Relaxed structures: Ga2SeS

In Ga2SeS, one S atom in 8 was replaced by N, Cl or As. All runs used one cell of 32 atoms, in which the atoms and the lattice relaxed.

Ga2SeS (R-3m), relaxed in r2SCAN+D3(BJ) (our DFT code):
{"group": "R-3m", "cell": {"a": 3.679, "c": 47.267}, "sites": [["Ga", "6c", 0, 0, 0.0257], ["Ga", "6c", 0, 0, 0.4744], ["S", "6c", 0, 0, 0.3806], ["Se", "6c", 0, 0, 0.1159]]}

Ga2SeS (R-3m), relaxed in rVV10 (our DFT code):
{"group": "R-3m", "cell": {"a": 3.763, "c": 47.177}, "sites": [["Ga", "6c", 0, 0, 0.0262], ["Ga", "6c", 0, 0, 0.4738], ["S", "6c", 0, 0, 0.3814], ["Se", "6c", 0, 0, 0.1148]]}

Ga2SeS (R-3m), relaxed in BEEF-vdW (VASP):
{"group": "R-3m", "cell": {"a": 3.764, "c": 49.989}, "sites": [["Ga", "6c", 0, 0, 0.0249], ["Ga", "6c", 0, 0, 0.4752], ["S", "6c", 0, 0, 0.3787], ["Se", "6c", 0, 0, 0.1177]]}

Ga2SeS (R-3m), relaxed in r2SCAN+rVV10 (our DFT code):
{"group": "R-3m", "cell": {"a": 3.68, "c": 47.277}, "sites": [["Ga", "6c", 0, 0, 0.0257], ["Ga", "6c", 0, 0, 0.4744], ["S", "6c", 0, 0, 0.3807], ["Se", "6c", 0, 0, 0.1159]]}

Ga2SeS (R-3m), relaxed in HSE06+D3(BJ) (our DFT code):
{"group": "R-3m", "cell": {"a": 3.653, "c": 46.267}, "sites": [["Ga", "6c", 0, 0, 0.0263], ["Ga", "6c", 0, 0, 0.4738], ["S", "6c", 0, 0, 0.3817], ["Se", "6c", 0, 0, 0.1147]]}

N substituting for S in Ga2SeS (R-3m), 1 in 8, relaxed in r2SCAN+D3(BJ) (our DFT code):
{"group": "R3m", "cell": {"a": 7.32, "c": 46.235}, "sites": [["Ga", "3a", 0, 0, 0.0253], ["Ga", "3a", 0, 0, 0.4743], ["Ga", "3a", 0, 0, 0.5266], ["Ga", "3a", 0, 0, 0.9727], ["Ga", "9b", 0.167, 0.3339, 0.8601], ["Ga", "9b", 0.167, 0.3339, 0.8077], ["Ga", "9b", 0.1673, 0.3346, 0.3577], ["Ga", "9b", 0.186, 0.3719, 0.3049], ["N", "3a", 0, 0, 0.6274], ["S", "3a", 0, 0, 0.3794], ["S", "9b", 0.0004, 0.5002, 0.3806], ["S", "9b", 0.1669, 0.3337, 0.9523], ["Se", "3a", 0, 0, 0.1151], ["Se", "3a", 0, 0, 0.8856], ["Se", "9b", 0.1668, 0.3335, 0.4486], ["Se", "9b", 0.1672, 0.3343, 0.2192]]}

N substituting for S in Ga2SeS (R-3m), 1 in 8, relaxed in rVV10 (our DFT code):
{"group": "R3m", "cell": {"a": 7.483, "c": 46.302}, "sites": [["Ga", "3a", 0, 0, 0.0271], ["Ga", "3a", 0, 0, 0.4723], ["Ga", "3a", 0, 0, 0.5258], ["Ga", "3a", 0, 0, 0.9738], ["Ga", "9b", 0.1671, 0.3341, 0.3606], ["Ga", "9b", 0.1671, 0.3341, 0.3072], ["Ga", "9b", 0.1672, 0.3343, 0.8581], ["Ga", "9b", 0.1863, 0.3725, 0.8044], ["N", "3a", 0, 0, 0.1266], ["S", "3a", 0, 0, 0.8803], ["S", "9b", 0.0004, 0.5002, 0.8814], ["S", "9b", 0.0004, 0.5002, 0.1182], ["Se", "3a", 0, 0, 0.3865], ["Se", "3a", 0, 0, 0.6141], ["Se", "9b", 0.1668, 0.3335, 0.9477], ["Se", "9b", 0.1672, 0.3344, 0.7202]]}

N substituting for S in Ga2SeS (R-3m), 1 in 8, relaxed in BEEF-vdW (VASP):
{"group": "R3m", "cell": {"a": 7.482, "c": 49.204}, "sites": [["Ga", "3a", 0, 0, 0.0248], ["Ga", "3a", 0, 0, 0.476], ["Ga", "3a", 0, 0, 0.5265], ["Ga", "3a", 0, 0, 0.9745], ["Ga", "9b", 0.0002, 0.5001, 0.9744], ["Ga", "9b", 0.0003, 0.5002, 0.0248], ["Ga", "9b", 0.0016, 0.5008, 0.4763], ["Ga", "9b", 0.038, 0.519, 0.5271], ["N", "3a", 0, 0, 0.8704], ["S", "3a", 0, 0, 0.1224], ["S", "9b", 0.0003, 0.5001, 0.1214], ["S", "9b", 0.1668, 0.3336, 0.2123], ["Se", "3a", 0, 0, 0.3828], ["Se", "3a", 0, 0, 0.6165], ["Se", "9b", 0.0001, 0.5001, 0.3828], ["Se", "9b", 0.0006, 0.5003, 0.6164]]}

N substituting for S in Ga2SeS (R-3m), 1 in 8, relaxed in r2SCAN+rVV10 (our DFT code):
{"group": "R3m", "cell": {"a": 7.321, "c": 46.237}, "sites": [["Ga", "3a", 0, 0, 0.0253], ["Ga", "3a", 0, 0, 0.4743], ["Ga", "3a", 0, 0, 0.5267], ["Ga", "3a", 0, 0, 0.9726], ["Ga", "9b", 0.167, 0.3339, 0.8602], ["Ga", "9b", 0.167, 0.334, 0.8077], ["Ga", "9b", 0.1673, 0.3346, 0.3577], ["Ga", "9b", 0.186, 0.3719, 0.3048], ["N", "3a", 0, 0, 0.6273], ["S", "3a", 0, 0, 0.3795], ["S", "9b", 0.0005, 0.5003, 0.3806], ["S", "9b", 0.1668, 0.3337, 0.9522], ["Se", "3a", 0, 0, 0.1151], ["Se", "3a", 0, 0, 0.8857], ["Se", "9b", 0.1668, 0.3335, 0.4486], ["Se", "9b", 0.1672, 0.3344, 0.2194]]}

N substituting for S in Ga2SeS (R-3m), 1 in 8, relaxed in HSE06+D3(BJ) (our DFT code):
{"group": "R3m", "cell": {"a": 7.268, "c": 45.233}, "sites": [["Ga", "3a", 0, 0, 0.0262], ["Ga", "3a", 0, 0, 0.474], ["Ga", "3a", 0, 0, 0.5278], ["Ga", "3a", 0, 0, 0.9728], ["Ga", "9b", 0.0008, 0.5004, 0.0261], ["Ga", "9b", 0.0009, 0.5005, 0.9726], ["Ga", "9b", 0.001, 0.5005, 0.4752], ["Ga", "9b", 0.0387, 0.5193, 0.5292], ["N", "3a", 0, 0, 0.8739], ["S", "3a", 0, 0, 0.1195], ["S", "9b", 0.0007, 0.5004, 0.882], ["S", "9b", 0.1671, 0.3342, 0.4517], ["Se", "3a", 0, 0, 0.3861], ["Se", "3a", 0, 0, 0.6132], ["Se", "9b", 0.0003, 0.5001, 0.3859], ["Se", "9b", 0.0014, 0.5007, 0.6128]]}

Cl substituting for S in Ga2SeS (R-3m), 1 in 8, spin-polarized, relaxed in r2SCAN+D3(BJ) (our DFT code):
{"group": "R3m", "cell": {"a": 7.376, "c": 47.398}, "sites": [["Cl", "3a", 0, 0, 0.6255], ["Ga", "3a", 0, 0, 0.0243], ["Ga", "3a", 0, 0, 0.4741], ["Ga", "3a", 0, 0, 0.5252], ["Ga", "3a", 0, 0, 0.9728], ["Ga", "9b", 0.0069, 0.5034, 0.0265], ["Ga", "9b", 0.063, 0.5315, 0.976], ["Ga", "9b", 0.1671, 0.3341, 0.8076], ["Ga", "9b", 0.1672, 0.3343, 0.8587], ["S", "3a", 0, 0, 0.3835], ["S", "9b", 0.0066, 0.5033, 0.6169], ["S", "9b", 0.1679, 0.3357, 0.713], ["Se", "3a", 0, 0, 0.1157], ["Se", "3a", 0, 0, 0.8834], ["Se", "9b", 0.167, 0.3341, 0.4493], ["Se", "9b", 0.1671, 0.3342, 0.2171]]}

Cl substituting for S in Ga2SeS (R-3m), 1 in 8, spin-polarized, relaxed in rVV10 (our DFT code):
{"group": "R3m", "cell": {"a": 7.593, "c": 47.035}, "sites": [["Cl", "3a", 0, 0, 0.8825], ["Ga", "3a", 0, 0, 0.0266], ["Ga", "3a", 0, 0, 0.4739], ["Ga", "3a", 0, 0, 0.5268], ["Ga", "3a", 0, 0, 0.9741], ["Ga", "9b", 0.0005, 0.5002, 0.4726], ["Ga", "9b", 0.1667, 0.3334, 0.3072], ["Ga", "9b", 0.1668, 0.3335, 0.3598], ["Ga", "9b", 0.1778, 0.3557, 0.8587], ["S", "3a", 0, 0, 0.1178], ["S", "9b", 0.0003, 0.5001, 0.1187], ["S", "9b", 0.0023, 0.5011, 0.882], ["Se", "3a", 0, 0, 0.3852], ["Se", "3a", 0, 0, 0.615], ["Se", "9b", 0.0002, 0.5001, 0.3853], ["Se", "9b", 0.0005, 0.5002, 0.6151]]}

Cl substituting for S in Ga2SeS (R-3m), 1 in 8, spin-polarized, relaxed in BEEF-vdW (VASP):
{"group": "R3m", "cell": {"a": 7.607, "c": 50.066}, "sites": [["Cl", "3a", 0, 0, 0.8813], ["Ga", "3a", 0, 0, 0.0252], ["Ga", "3a", 0, 0, 0.4749], ["Ga", "3a", 0, 0, 0.5249], ["Ga", "3a", 0, 0, 0.9756], ["Ga", "9b", 0.0004, 0.5002, 0.474], ["Ga", "9b", 0.1667, 0.3334, 0.3088], ["Ga", "9b", 0.1668, 0.3336, 0.3584], ["Ga", "9b", 0.1762, 0.3524, 0.8572], ["S", "3a", 0, 0, 0.1206], ["S", "9b", 0.0041, 0.502, 0.8785], ["S", "9b", 0.1673, 0.3346, 0.4548], ["Se", "3a", 0, 0, 0.3821], ["Se", "3a", 0, 0, 0.6183], ["Se", "9b", 0.0001, 0.5001, 0.6184], ["Se", "9b", 0.0002, 0.5001, 0.3822]]}

Cl substituting for S in Ga2SeS (R-3m), 1 in 8, spin-polarized, relaxed in r2SCAN+rVV10 (our DFT code):
{"group": "R3m", "cell": {"a": 7.377, "c": 47.393}, "sites": [["Cl", "3a", 0, 0, 0.3747], ["Ga", "3a", 0, 0, 0.0272], ["Ga", "3a", 0, 0, 0.4748], ["Ga", "3a", 0, 0, 0.5259], ["Ga", "3a", 0, 0, 0.9757], ["Ga", "9b", 0.0008, 0.5004, 0.5257], ["Ga", "9b", 0.001, 0.5005, 0.4746], ["Ga", "9b", 0.17, 0.3401, 0.3068], ["Ga", "9b", 0.198, 0.396, 0.3574], ["S", "3a", 0, 0, 0.6165], ["S", "9b", 0.0025, 0.5012, 0.6202], ["S", "9b", 0.17, 0.3399, 0.7165], ["Se", "3a", 0, 0, 0.1165], ["Se", "3a", 0, 0, 0.8843], ["Se", "9b", 0.0007, 0.5004, 0.8841], ["Se", "9b", 0.0009, 0.5004, 0.1162]]}

As substituting for S in Ga2SeS (R-3m), 1 in 8, relaxed in r2SCAN+D3(BJ) (our DFT code):
{"group": "R3m", "cell": {"a": 7.421, "c": 46.459}, "sites": [["As", "3a", 0, 0, 0.8847], ["Ga", "3a", 0, 0, 0.0259], ["Ga", "3a", 0, 0, 0.4739], ["Ga", "3a", 0, 0, 0.5261], ["Ga", "3a", 0, 0, 0.9738], ["Ga", "9b", 0.0066, 0.5033, 0.5268], ["Ga", "9b", 0.1667, 0.3334, 0.307], ["Ga", "9b", 0.1668, 0.3335, 0.3592], ["Ga", "9b", 0.1674, 0.3347, 0.8075], ["S", "3a", 0, 0, 0.1187], ["S", "9b", 0.0015, 0.5007, 0.8798], ["S", "9b", 0.1669, 0.3338, 0.4525], ["Se", "3a", 0, 0, 0.3843], ["Se", "3a", 0, 0, 0.6152], ["Se", "9b", 0.0001, 0.5, 0.3844], ["Se", "9b", 0.0005, 0.5002, 0.6153]]}

As substituting for S in Ga2SeS (R-3m), 1 in 8, relaxed in rVV10 (our DFT code):
{"group": "R3m", "cell": {"a": 7.589, "c": 46.584}, "sites": [["As", "3a", 0, 0, 0.1139], ["Ga", "3a", 0, 0, 0.0263], ["Ga", "3a", 0, 0, 0.4739], ["Ga", "3a", 0, 0, 0.527], ["Ga", "3a", 0, 0, 0.9733], ["Ga", "9b", 0.0004, 0.5002, 0.9735], ["Ga", "9b", 0.0005, 0.5002, 0.0266], ["Ga", "9b", 0.0018, 0.5009, 0.5264], ["Ga", "9b", 0.1707, 0.3415, 0.8062], ["S", "3a", 0, 0, 0.8824], ["S", "9b", 0.0004, 0.5002, 0.8818], ["S", "9b", 0.1673, 0.3347, 0.4532], ["Se", "3a", 0, 0, 0.3857], ["Se", "3a", 0, 0, 0.6147], ["Se", "9b", 0.1668, 0.3336, 0.9478], ["Se", "9b", 0.167, 0.3341, 0.7187]]}

As substituting for S in Ga2SeS (R-3m), 1 in 8, relaxed in BEEF-vdW (VASP):
{"group": "R3m", "cell": {"a": 7.598, "c": 49.032}, "sites": [["As", "3a", 0, 0, 0.1158], ["Ga", "3a", 0, 0, 0.0255], ["Ga", "3a", 0, 0, 0.475], ["Ga", "3a", 0, 0, 0.5256], ["Ga", "3a", 0, 0, 0.9749], ["Ga", "9b", 0, 0.5, 0.9749], ["Ga", "9b", 0.0001, 0.5, 0.0256], ["Ga", "9b", 0.0003, 0.5002, 0.5249], ["Ga", "9b", 0.1713, 0.3425, 0.8071], ["S", "3a", 0, 0, 0.8791], ["S", "9b", 0.0004, 0.5002, 0.8792], ["S", "9b", 0.1672, 0.3343, 0.4556], ["Se", "3a", 0, 0, 0.3832], ["Se", "3a", 0, 0, 0.6174], ["Se", "9b", 0.1667, 0.3333, 0.9507], ["Se", "9b", 0.1669, 0.3338, 0.7164]]}

As substituting for S in Ga2SeS (R-3m), 1 in 8, relaxed in r2SCAN+rVV10 (our DFT code):
{"group": "R3m", "cell": {"a": 7.423, "c": 46.464}, "sites": [["As", "3a", 0, 0, 0.6152], ["Ga", "3a", 0, 0, 0.0261], ["Ga", "3a", 0, 0, 0.474], ["Ga", "3a", 0, 0, 0.5262], ["Ga", "3a", 0, 0, 0.9739], ["Ga", "9b", 0.0001, 0.5001, 0.5264], ["Ga", "9b", 0.0002, 0.5001, 0.4741], ["Ga", "9b", 0.0015, 0.5008, 0.0258], ["Ga", "9b", 0.1699, 0.3398, 0.3065], ["S", "3a", 0, 0, 0.3815], ["S", "9b", 0.0005, 0.5002, 0.3809], ["S", "9b", 0.1674, 0.3348, 0.9535], ["Se", "3a", 0, 0, 0.1156], ["Se", "3a", 0, 0, 0.8849], ["Se", "9b", 0.1667, 0.3334, 0.4489], ["Se", "9b", 0.1669, 0.3338, 0.2181]]}

As substituting for S in Ga2SeS (R-3m), 1 in 8, relaxed in HSE06+D3(BJ) (our DFT code):
{"group": "R3m", "cell": {"a": 7.368, "c": 45.497}, "sites": [["As", "3a", 0, 0, 0.8857], ["Ga", "3a", 0, 0, 0.0265], ["Ga", "3a", 0, 0, 0.4735], ["Ga", "3a", 0, 0, 0.5269], ["Ga", "3a", 0, 0, 0.9734], ["Ga", "9b", 0.0051, 0.5025, 0.5273], ["Ga", "9b", 0.1667, 0.3334, 0.3063], ["Ga", "9b", 0.1667, 0.3335, 0.3596], ["Ga", "9b", 0.1674, 0.3348, 0.807], ["S", "3a", 0, 0, 0.1175], ["S", "9b", 0.0016, 0.5008, 0.8811], ["S", "9b", 0.1669, 0.3337, 0.4515], ["Se", "3a", 0, 0, 0.3853], ["Se", "3a", 0, 0, 0.6139], ["Se", "9b", 0.0004, 0.5002, 0.3855], ["Se", "9b", 0.001, 0.5005, 0.614]]}
